Crystal record: Ta5CN4 (R-3m)

Ta5CN4 was derived from Nb5CN4 (R-3m; itself made from NbN by substitution) by replacing Nb by Ta.

Method
We optimised the atoms and lattice with plane-wave PBEsol in VASP, keeping the symmetry. For comparison we relaxed it with the machine-learned potential MACE-MPA-0.

Computing times, on virtual CPUs of a shared server
Method | k-points | One run
PBEsol (VASP) | 12×12×12 | 5.5 min on 2 CPUs
MACE-MPA-0 | n/a | under 1 s on 1 CPU
One run is the wall time to compute the 10-atom cell from scratch, at fixed geometry with those k-points, plus any analysis of its bands, orbitals and charges, which differs between methods.

A machine-learned potential finds that this structure, once disturbed, distorts and gains at least 56 meV per atom. The density of states is a broadened average over interpolated bands, and can be 20% or more from the value at the Fermi level itself. The formation energy's elemental references include diamond-cubic C.

Structure
The crystal is trigonal (R-3m). Its primitive cell in extended XYZ format, in Å:
10
Lattice="-3.1125 0 0 1.5562 -2.6955 0 1.5562 0.8985 12.6591" pbc="T T T"
C 0 0 0
N 1.556 -0.898 10.084
N 0 0 7.561
N 0 -1.797 5.098
N -1.556 -0.899 2.575
Ta 0 -1.797 8.809
Ta 1.556 -0.899 6.33
Ta 0 0 3.85
Ta 0 -1.797 1.214
Ta 0 0 11.445

Stability
At 0 K, MACE-MPA-0 finds it unstable, with imaginary vibration at the zone centre (down to 62i cm⁻¹).

Properties
Formation energy (eV/atom): PBEsol gives −0.999, MACE-MPA-0 gives −0.893
Volume per atom (Å³): PBEsol gives 10.62, MACE-MPA-0 gives 11.05
Density of states at E_F (states/eV per atom): PBEsol gives 0.37

It has no band gap in PBEsol, and the states at the Fermi level are mainly Ta d.